Relaxed structures: RuNi3Ge4

A uniaxial stress strained RuNi3Ge4 along [001]. Positive strain is tensile. Indices refer to the conventional cell of the ordered crystal (Pm). The atoms and the rest of the lattice relaxed, so that the only stress is the imposed one.

RuNi3Ge4 (Pm), +1.2% uniaxial strain along [001], relaxed in PBEsol (VASP):
{"group": "Pm", "cell": {"a": 5.538, "b": 3.171, "c": 6.176, "beta": 90.2}, "sites": [["Ge", "1a", 0.1837, 0, 0.433], ["Ge", "1a", 0.6983, 0, 0.0586], ["Ge", "1b", 0.3096, 0.5, 0.9293], ["Ge", "1b", 0.807, 0.5, 0.5803], ["Ni", "1a", 0.0076, 0, 0.8038], ["Ni", "1a", 0.4981, 0, 0.6969], ["Ni", "1b", 0.9973, 0.5, 0.1889], ["Ru", "1b", 0.4984, 0.5, 0.3091]]}

RuNi3Ge4 (Pm), +2.4% uniaxial strain along [001], relaxed in PBEsol (VASP):
{"group": "Pm", "cell": {"a": 5.512, "b": 3.163, "c": 6.249, "beta": 90.2}, "sites": [["Ge", "1a", 0.1844, 0, 0.4339], ["Ge", "1a", 0.6992, 0, 0.058], ["Ge", "1b", 0.3087, 0.5, 0.9305], ["Ge", "1b", 0.8061, 0.5, 0.5793], ["Ni", "1a", 0.0068, 0, 0.8022], ["Ni", "1a", 0.4974, 0, 0.6979], ["Ni", "1b", 0.9981, 0.5, 0.1905], ["Ru", "1b", 0.4992, 0.5, 0.3077]]}

RuNi3Ge4 (Pm), +3.6% uniaxial strain along [001], relaxed in PBEsol (VASP):
{"group": "Pm", "cell": {"a": 5.486, "b": 3.154, "c": 6.322, "beta": 90.21}, "sites": [["Ge", "1a", 0.1853, 0, 0.4349], ["Ge", "1a", 0.7002, 0, 0.0575], ["Ge", "1b", 0.3077, 0.5, 0.9316], ["Ge", "1b", 0.8051, 0.5, 0.5781], ["Ni", "1a", 0.0059, 0, 0.8005], ["Ni", "1a", 0.4968, 0, 0.6989], ["Ni", "1b", 0.999, 0.5, 0.1922], ["Ru", "1b", 0.4999, 0.5, 0.3063]]}

RuNi3Ge4 (Pm), +3.6% uniaxial strain along [001], other dimensions held, relaxed in PBEsol (VASP):
{"group": "Pm", "cell": {"a": 5.565, "b": 3.181, "c": 6.322, "beta": 90.2}, "sites": [["Ge", "1a", 0.1867, 0, 0.4337], ["Ge", "1a", 0.7003, 0, 0.0587], ["Ge", "1b", 0.3076, 0.5, 0.931], ["Ge", "1b", 0.8044, 0.5, 0.5786], ["Ni", "1a", 0.0052, 0, 0.8007], ["Ni", "1a", 0.4963, 0, 0.6989], ["Ni", "1b", 0.9993, 0.5, 0.1913], ["Ru", "1b", 0.5001, 0.5, 0.307]]}
